Relaxed structures: V2O5

The amount of Mn in V2O5 was varied, by putting it in place of one V atom in cells of 56, 28 and 14 atoms. In each cell the atoms and the lattice relaxed.

V2O5 (Pmmn), relaxed in LDA+U (Quantum ESPRESSO) (doubtful: it relaxed to a cell whose proportions differ from the given one's by over 8%):
{"group": "Pmmn", "origin": 2, "cell": {"a": 3.547, "b": 11.558, "c": 3.98}, "sites": [["O", "2a", 0.25, 0.25, 0.0083], ["O", "4e", 0.25, 0.1006, 0.5031], ["O", "4e", 0.25, 0.5683, 0.9968], ["V", "4e", 0.25, 0.1011, 0.1041]]}

V2O5 (Pmmn), relaxed in r2SCAN0 (our DFT code):
{"group": "Pmmn", "origin": 2, "cell": {"a": 3.528, "b": 11.342, "c": 4.428}, "sites": [["O", "2a", 0.25, 0.25, 0.0028], ["O", "4e", 0.25, 0.1038, 0.4615], ["O", "4e", 0.25, 0.5685, 0.9926], ["V", "4e", 0.25, 0.1011, 0.1126]]}

Mn substituting for V in V2O5 (Pmmn), 6.25% Mn, spin-polarized, relaxed in r2SCAN (our DFT code):
56
Lattice="0.0038 -4.3954 -7.1099 0.0038 -4.3954 7.1099 -11.4322 0.0098 0" pbc="T T T"
O -9.352 -4.434 -5.358
O -5.714 -4.362 -5.357
O -2.081 -4.437 -5.365
V -7.418 -3.884 -5.358
V -4.007 -3.883 -5.369
O -9.748 -6.486 -3.591
O -1.669 -6.482 -3.591
V -9.725 -4.913 -3.591
V -1.702 -4.907 -3.591
O -7.781 -4.366 -3.591
O -3.641 -4.351 -3.591
O 0.004 -4.423 -3.591
O -7.387 -6.729 -1.774
O -4.054 -6.724 -1.823
O -9.352 -4.434 -1.824
O -5.714 -4.362 -1.825
O -2.081 -4.437 -1.817
V -7.418 -3.884 -1.824
V -4.007 -3.883 -1.813
O -7.399 -2.31 -1.825
O -4.029 -2.31 -1.817
O -7.774 -4.373 -0.052
O -0.008 -4.429 -0.073
O -1.69 -2.074 -0.061
O -7.77 -8.768 -0.02
O -3.655 -8.753 -0.042
O -9.78 -6.488 -0.047
O -1.687 -6.469 -0.012
V -9.742 -4.916 -0.04
V -1.71 -4.897 -0.029
O -3.659 -4.358 -0.03
O -9.784 -2.093 -0.026
V -9.746 -0.52 -0.032
V -1.713 -0.501 -0.044
O -0.012 -0.033 0.001
O -4.025 -6.705 1.744
O -9.37 -4.449 1.706
O -2.053 -4.392 1.734
V -7.427 -3.905 1.7
O -7.391 -2.334 1.702
O -7.395 -6.706 1.753
O -5.73 -4.387 1.8
V -4.011 -3.9 1.753
O -4.058 -2.329 1.751
O -9.7 -6.397 3.519
O -1.575 -6.397 3.519
Mn -9.662 -4.82 3.519
V -1.619 -4.826 3.519
O -3.612 -4.359 3.519
O -11.354 -4.338 3.519
O -7.874 -4.326 3.519
O -5.73 -4.387 5.237
O -9.37 -4.449 5.332
O -2.053 -4.392 5.303
V -7.427 -3.905 5.338
V -4.011 -3.9 5.285

Mn substituting for V in V2O5 (Pmmn), 6.25% Mn, spin-polarized, relaxed in PBEsol (our DFT code):
56
Lattice="0.0019 -4.4065 -7.1013 0.0019 -4.4065 7.1013 -11.4133 0.0047 0" pbc="T T T"
O -9.338 -4.454 -5.352
O -2.082 -4.462 -5.357
O -5.708 -4.37 -5.353
V -7.412 -3.897 -5.352
V -4 -3.897 -5.362
O -9.734 -6.505 -3.587
O -1.664 -6.511 -3.587
V -9.71 -4.929 -3.587
V -1.705 -4.931 -3.587
O -7.772 -4.374 -3.587
O -3.637 -4.366 -3.587
O -0.003 -4.442 -3.587
O -7.38 -6.748 -1.771
O -4.054 -6.74 -1.819
O -9.338 -4.454 -1.821
O -2.082 -4.462 -1.816
O -5.708 -4.37 -1.821
V -7.412 -3.897 -1.822
V -4 -3.897 -1.812
O -7.393 -2.319 -1.822
O -4.02 -2.32 -1.818
O -7.767 -4.383 -0.051
O -0.011 -4.445 -0.072
O -1.688 -2.079 -0.07
O -7.765 -8.789 -0.022
O -3.653 -8.772 -0.043
O -9.766 -6.511 -0.047
O -1.687 -6.486 -0.002
V -9.725 -4.934 -0.038
V -1.711 -4.909 -0.028
O -3.655 -4.366 -0.029
O -9.768 -2.104 -0.026
V -9.727 -0.527 -0.034
V -1.712 -0.502 -0.045
O -0.013 -0.038 0
O -7.391 -6.725 1.749
O -4.018 -6.726 1.745
O -9.354 -4.472 1.711
O -2.048 -4.396 1.732
V -7.418 -3.918 1.698
V -4.004 -3.909 1.749
O -7.382 -2.342 1.698
O -4.056 -2.334 1.747
O -5.721 -4.396 1.805
O -9.674 -6.419 3.515
O -1.576 -6.4 3.515
Mn -9.649 -4.844 3.515
V -1.625 -4.826 3.515
O -11.321 -4.364 3.515
O -3.602 -4.366 3.515
O -7.871 -4.33 3.515
O -5.721 -4.396 5.224
O -9.354 -4.472 5.318
O -2.048 -4.396 5.297
V -7.418 -3.918 5.331
V -4.004 -3.909 5.28

Mn substituting for V in V2O5 (Pmmn), 6.25% Mn, spin-polarized, relaxed in r2SCAN+rVV10 (our DFT code):
56
Lattice="0.0022 -4.2307 -7.0965 0.0022 -4.2307 7.0965 -11.4835 0.0051 0" pbc="T T T"
O -2.088 -4.254 -5.354
V -4.03 -3.741 -5.359
O -9.395 -4.27 -5.346
O -5.741 -4.194 -5.345
V -7.45 -3.749 -5.347
O -1.681 -6.285 -3.584
V -9.77 -4.742 -3.584
V -1.703 -4.706 -3.584
O -11.47 -4.252 -3.584
O -7.817 -4.224 -3.584
O -3.658 -4.194 -3.584
O -7.428 -6.42 -1.775
O -4.066 -6.418 -1.821
O -9.395 -4.27 -1.823
O -2.088 -4.254 -1.815
O -5.741 -4.194 -1.824
V -7.45 -3.749 -1.822
V -4.03 -3.741 -1.81
O -7.447 -2.171 -1.829
O -4.044 -2.163 -1.811
O -0.01 -4.267 -0.075
O -7.81 -4.219 -0.052
O -1.705 -2.054 -0.052
O -9.814 -6.305 -0.038
O -1.703 -6.285 -0.021
V -9.79 -4.728 -0.038
V -1.716 -4.708 -0.031
O -3.679 -4.205 -0.033
O -9.816 -2.075 -0.034
V -9.792 -0.497 -0.034
V -1.718 -0.477 -0.042
O -0.012 -0.037 0.002
O -4.042 -6.394 1.738
O -9.417 -4.269 1.702
O -2.066 -4.227 1.73
V -7.457 -3.766 1.699
V -4.033 -3.763 1.749
O -7.43 -2.189 1.703
O -4.068 -2.187 1.748
O -7.444 -6.401 1.756
O -5.756 -4.221 1.797
O -9.735 -6.207 3.512
O -1.603 -6.23 3.512
V -1.631 -4.653 3.512
Mn -9.71 -4.625 3.512
O -11.421 -4.193 3.512
O -7.906 -4.174 3.512
O -3.633 -4.209 3.512
O -9.79 -2.09 3.512
O -5.756 -4.221 5.227
O -9.417 -4.269 5.322
O -2.066 -4.227 5.294
V -7.457 -3.766 5.325
V -4.033 -3.763 5.275
O -7.81 -4.219 7.076
O -3.679 -4.205 7.057

Mn substituting for V in V2O5 (Pmmn), 6.25% Mn, spin-polarized, relaxed in HSE06 (our DFT code) (doubtful: it relaxed to a cell whose proportions differ from the given one's by over 8%):
56
Lattice="-0.002 -4.8269 -7.1131 -0.002 -4.8269 7.1131 -11.2643 -0.0044 0" pbc="T T T"
O -9.221 -4.934 -5.363
O -2.058 -4.889 -5.368
O -5.635 -4.837 -5.363
V -7.323 -4.33 -5.355
V -3.951 -4.3 -5.372
O -9.636 -6.972 -3.593
O -1.664 -6.916 -3.593
V -9.587 -5.421 -3.593
V -1.695 -5.369 -3.593
O -11.262 -4.868 -3.593
O -7.682 -4.839 -3.593
O -3.593 -4.772 -3.593
O -7.299 -2.781 -1.859
O -4.007 -7.589 -1.821
O -9.221 -4.934 -1.823
O -2.058 -4.889 -1.817
O -5.635 -4.837 -1.822
V -7.323 -4.33 -1.831
V -3.951 -4.3 -1.813
O -3.998 -2.752 -1.815
O -7.254 -7.57 -1.748
O -7.676 -4.793 -0.051
O -0.012 -4.831 -0.062
O -9.652 -2.092 -0.079
O -7.678 -9.62 -0.022
O -3.604 -9.606 -0.039
O -9.654 -6.919 0.006
O -1.649 -6.907 -0.024
V -9.599 -5.372 -0.03
V -1.696 -5.36 -0.032
O -3.602 -4.779 -0.033
O -1.647 -2.081 -0.048
V -9.597 -0.545 -0.043
V -1.694 -0.533 -0.041
O -4 -7.579 1.743
O -2.043 -4.866 1.733
O -9.232 -4.843 1.713
V -7.317 -4.29 1.697
O -4.005 -2.762 1.749
O -7.252 -2.744 1.675
O -7.301 -7.608 1.786
O -5.647 -4.839 1.769
V -3.949 -4.308 1.752
O -1.527 -6.86 3.52
O -9.566 -6.796 3.52
V -1.616 -5.312 3.52
Mn -9.512 -5.185 3.52
O -11.244 -4.752 3.52
O -3.571 -4.775 3.52
O -7.718 -4.715 3.52
O -2.043 -4.866 5.308
O -9.232 -4.843 5.328
O -5.647 -4.839 5.272
V -7.317 -4.29 5.343
V -3.949 -4.308 5.289
O -0.012 -4.831 7.103

Mn substituting for V in V2O5 (Pmmn), 12.5% Mn, spin-polarized, relaxed in r2SCAN (our DFT code):
28
Lattice="0.0053 -4.4089 -3.5635 0.0053 -4.4089 3.5635 -11.3695 0.0133 0" pbc="T T T"
O -5.698 -4.393 -1.894
O -9.316 -4.468 -1.778
O -2.053 -4.424 -1.803
V -7.39 -3.909 -1.782
V -3.983 -3.902 -1.821
O -4.023 -2.331 -1.796
O -7.362 -2.338 -1.731
O -11.305 -8.752 -0.036
O -3.59 -8.751 -0.036
O -7.826 -8.71 -0.036
O -9.716 -6.562 -0.036
O -1.686 -6.508 -0.036
V -9.684 -4.987 -0.036
V -1.706 -4.933 -0.036
O -0.004 -4.47 -0.036
O -7.708 -4.44 -0.036
O -3.659 -4.387 -0.036
O -9.655 -1.978 -0.036
O -1.583 -2.007 -0.036
Mn -9.622 -0.402 -0.036
V -1.635 -0.437 -0.036
O -9.316 -4.468 1.706
O -2.053 -4.424 1.73
V -7.39 -3.909 1.709
V -3.983 -3.902 1.749
O -7.362 -2.338 1.658
O -4.023 -2.33 1.723
O -5.698 -4.393 1.821

Mn substituting for V in V2O5 (Pmmn), 12.5% Mn, spin-polarized, relaxed in PBEsol (our DFT code):
28
Lattice="0.0045 -4.4276 -3.5588 0.0045 -4.4276 3.5588 -11.3435 0.0112 0" pbc="T T T"
O -5.686 -4.408 -1.897
O -9.293 -4.498 -1.782
O -2.046 -4.443 -1.801
V -7.379 -3.926 -1.78
V -3.972 -3.919 -1.818
O -4.014 -2.343 -1.795
O -7.349 -2.35 -1.729
O -3.581 -8.786 -0.036
O -7.819 -8.736 -0.036
O -9.702 -6.593 -0.036
O -1.681 -6.537 -0.036
V -9.66 -5.014 -0.036
V -1.705 -4.957 -0.036
O -7.696 -4.454 -0.036
O -0.008 -4.493 -0.036
O -3.652 -4.401 -0.036
O -9.62 -1.988 -0.036
O -1.582 -2.007 -0.036
Mn -9.603 -0.414 -0.036
V -1.638 -0.434 -0.036
O -9.293 -4.498 1.709
O -2.046 -4.443 1.728
V -7.379 -3.926 1.708
V -3.972 -3.919 1.745
O -7.349 -2.35 1.656
O -4.014 -2.343 1.722
O -5.686 -4.408 1.824
O -11.272 -4.377 3.523

Mn substituting for V in V2O5 (Pmmn), 12.5% Mn, spin-polarized, relaxed in r2SCAN+rVV10 (our DFT code):
28
Lattice="0.004 -4.2344 -3.5548 0.004 -4.2344 3.5548 -11.432 0.0092 0" pbc="T T T"
O -5.73 -4.217 -1.89
O -9.369 -4.281 -1.768
O -2.066 -4.239 -1.799
V -7.427 -3.765 -1.776
V -4.009 -3.753 -1.819
O -4.041 -2.177 -1.8
O -7.41 -2.188 -1.711
O -7.868 -8.364 -0.036
O -9.762 -6.383 -0.036
O -1.699 -6.303 -0.036
V -9.74 -4.799 -0.036
V -1.708 -4.723 -0.036
O -7.749 -4.298 -0.036
O 0.003 -4.293 -0.036
O -3.678 -4.217 -0.036
O -1.613 -2.001 -0.036
O -9.694 -1.946 -0.036
Mn -9.679 -0.363 -0.036
V -1.646 -0.424 -0.036
O -7.41 -2.188 1.638
O -9.369 -4.281 1.695
O -2.066 -4.239 1.727
V -7.427 -3.765 1.704
V -4.009 -3.753 1.746
O -4.041 -2.177 1.728
O -5.73 -4.217 1.818
O -11.388 -4.19 3.519
O -3.621 -4.188 3.519

Mn substituting for V in V2O5 (Pmmn), 12.5% Mn, spin-polarized, relaxed in HSE06 (our DFT code) (doubtful: it relaxed to a cell whose proportions differ from the given one's by over 8%):
28
Lattice="-0.001 -4.8387 -3.5653 -0.001 -4.8387 3.5653 -11.2167 -0.0016 0" pbc="T T T"
O -5.624 -4.854 -1.869
O -9.193 -4.912 -1.787
O -2.043 -4.891 -1.805
V -7.296 -4.324 -1.782
V -3.929 -4.314 -1.822
O -3.983 -2.767 -1.793
O -7.253 -2.776 -1.73
O -11.195 -9.603 -0.036
O -7.705 -9.569 -0.036
O -3.553 -9.592 -0.036
O -9.608 -6.985 -0.036
O -1.669 -6.945 -0.036
V -9.56 -5.434 -0.036
V -1.703 -5.396 -0.036
O -7.624 -4.859 -0.036
O -0.014 -4.885 -0.036
O -3.609 -4.809 -0.036
O -9.542 -1.999 -0.036
O -1.535 -2.03 -0.036
V -1.62 -0.483 -0.036
Mn -9.482 -0.401 -0.036
O -9.193 -4.912 1.714
O -2.043 -4.891 1.732
V -7.296 -4.324 1.71
V -3.929 -4.314 1.749
O -7.253 -2.776 1.657
O -3.983 -2.767 1.72
O -5.624 -4.854 1.796

Mn substituting for V in V2O5 (Pmmn), 12.5% Mn, spin-polarized, relaxed in r2SCAN0 (our DFT code):
28
Lattice="-0.0066 -4.2814 -3.5255 -0.0066 -4.2814 3.5255 -11.4251 -0.0179 0" pbc="T T T"
O -5.725 -4.293 -1.838
O -2.093 -4.325 -1.782
V -7.408 -3.838 -1.75
V -4.016 -3.83 -1.806
O -4.046 -2.285 -1.792
O -9.37 -4.27 -1.728
O -7.392 -2.294 -1.642
O -7.835 -8.458 -0.036
O -9.744 -6.453 -0.036
O -1.738 -6.33 -0.036
V -9.748 -4.87 -0.036
V -1.734 -4.787 -0.036
O -11.41 -4.413 -0.036
O -7.748 -4.419 -0.036
O -3.674 -4.293 -0.036
O -1.618 -2.045 -0.036
O -9.729 -1.825 -0.036
V -1.664 -0.493 -0.036
Mn -9.679 -0.105 -0.036
O -7.392 -2.294 1.57
O -9.37 -4.27 1.656
O -2.093 -4.325 1.71
V -7.408 -3.838 1.678
V -4.016 -3.83 1.734
O -4.046 -2.285 1.72
O -5.725 -4.293 1.766
O -3.639 -4.274 3.49
O -0.057 -4.253 3.49

Mn substituting for V in V2O5 (Pmmn), 25% Mn, spin-polarized, relaxed in r2SCAN (our DFT code) (doubtful):
14
Lattice="0 0 -3.6023 0.0256 -4.4475 0 -11.1796 0.0628 0" pbc="T T T"
V -7.284 -3.924 -1.838
V -3.881 -3.907 -1.838
O -7.252 -2.351 -1.838
O -3.938 -2.337 -1.838
O -9.188 -0.086 -1.838
O -5.624 0.019 -1.838
O -2.008 0.007 -1.838
O -11.093 -4.351 -0.037
O -7.66 -4.375 -0.037
O -3.546 -4.355 -0.037
O -9.519 -2.052 -0.037
O -1.583 -2.021 -0.037
Mn -9.466 -0.478 -0.037
V -1.626 -0.45 -0.037

Mn substituting for V in V2O5 (Pmmn), 25% Mn, spin-polarized, relaxed in PBEsol (our DFT code) (doubtful):
14
Lattice="0 0 -3.5561 0.0195 -4.5457 0 -11.1795 0.049 0" pbc="T T T"
O -5.601 -4.514 -1.814
O -1.972 -4.503 -1.814
V -7.275 -4.015 -1.814
V -3.872 -3.986 -1.814
O -7.256 -2.436 -1.814
O -3.939 -2.413 -1.814
O -9.212 -0.057 -1.814
O -7.687 -4.487 -0.036
O -3.558 -4.463 -0.036
O -9.542 -2.097 -0.036
O -1.585 -2.041 -0.036
Mn -9.468 -0.546 -0.036
V -1.623 -0.464 -0.036
O -11.102 0.026 -0.036

Mn substituting for V in V2O5 (Pmmn), 25% Mn, spin-polarized, relaxed in LDA+U (Quantum ESPRESSO) (doubtful: it relaxed to a cell whose proportions differ from the given one's by over 8%):
14
Lattice="0 0 -3.5691 0.0174 -3.9554 0 -11.4083 0.0341 0" pbc="T T T"
O -5.71 -3.923 -1.821
O -2.043 -3.933 -1.821
V -7.418 -3.552 -1.821
V -3.969 -3.528 -1.821
O -7.44 -1.96 -1.821
O -3.988 -1.94 -1.821
O -9.385 -0.011 -1.821
O -11.35 -3.92 -0.036
O -3.62 -3.917 -0.036
O -9.675 -1.987 -0.036
O -1.658 -1.958 -0.036
Mn -9.675 -0.394 -0.036
V -1.661 -0.367 -0.036
O -7.831 0.005 -0.036

Mn substituting for V in V2O5 (Pmmn), 25% Mn, spin-polarized, relaxed in r2SCAN+rVV10 (our DFT code):
14
Lattice="0 0 -3.5925 0.0231 -4.2716 0 -11.2354 0.054 0" pbc="T T T"
O -1.994 -4.255 -1.833
V -7.32 -3.777 -1.833
V -3.905 -3.758 -1.833
O -7.297 -2.2 -1.833
O -3.953 -2.183 -1.833
O -9.238 -0.077 -1.833
O -5.652 0.022 -1.833
O -11.154 -4.187 -0.037
O -7.697 -4.22 -0.037
O -3.569 -4.197 -0.037
O -9.558 -2.04 -0.037
O -1.596 -2.005 -0.037
Mn -9.516 -0.462 -0.037
V -1.632 -0.429 -0.037

Mn substituting for V in V2O5 (Pmmn), 25% Mn, spin-polarized, relaxed in HSE06 (our DFT code) (doubtful: it relaxed to a cell whose proportions differ from the given one's by over 8%):
14
Lattice="0 0 -3.599 0.0183 -4.8909 0 -11.0719 0.0516 0" pbc="T T T"
V -7.208 -4.355 -1.836
V -3.846 -4.336 -1.836
O -7.17 -2.805 -1.836
O -3.911 -2.791 -1.836
O -9.088 -0.096 -1.836
O -5.566 -0.007 -1.836
O -2.008 -0.033 -1.836
O -11.023 -4.792 -0.037
O -7.576 -4.811 -0.037
O -3.517 -4.787 -0.037
O -9.444 -2.047 -0.037
O -1.56 -2.037 -0.037
Mn -9.371 -0.463 -0.037
V -1.623 -0.49 -0.037

Mn substituting for V in V2O5 (Pmmn), 25% Mn, spin-polarized, relaxed in r2SCAN0 (our DFT code):
14
Lattice="0 0 -3.5619 -0.0048 -4.3322 0 -11.3077 -0.0159 0" pbc="T T T"
V -7.342 -3.89 -1.817
V -3.955 -3.866 -1.817
O -7.332 -2.34 -1.817
O -4.001 -2.323 -1.817
O -9.285 -0.025 -1.817
O -5.672 -0.026 -1.817
O -2.072 -0.048 -1.817
O -3.628 -4.308 -0.036
O -9.611 -2.039 -0.036
O -1.641 -2.042 -0.036
V -1.668 -0.493 -0.036
Mn -9.578 -0.335 -0.036
O -7.721 -0.015 -0.036
O -0.018 -0.015 -0.036
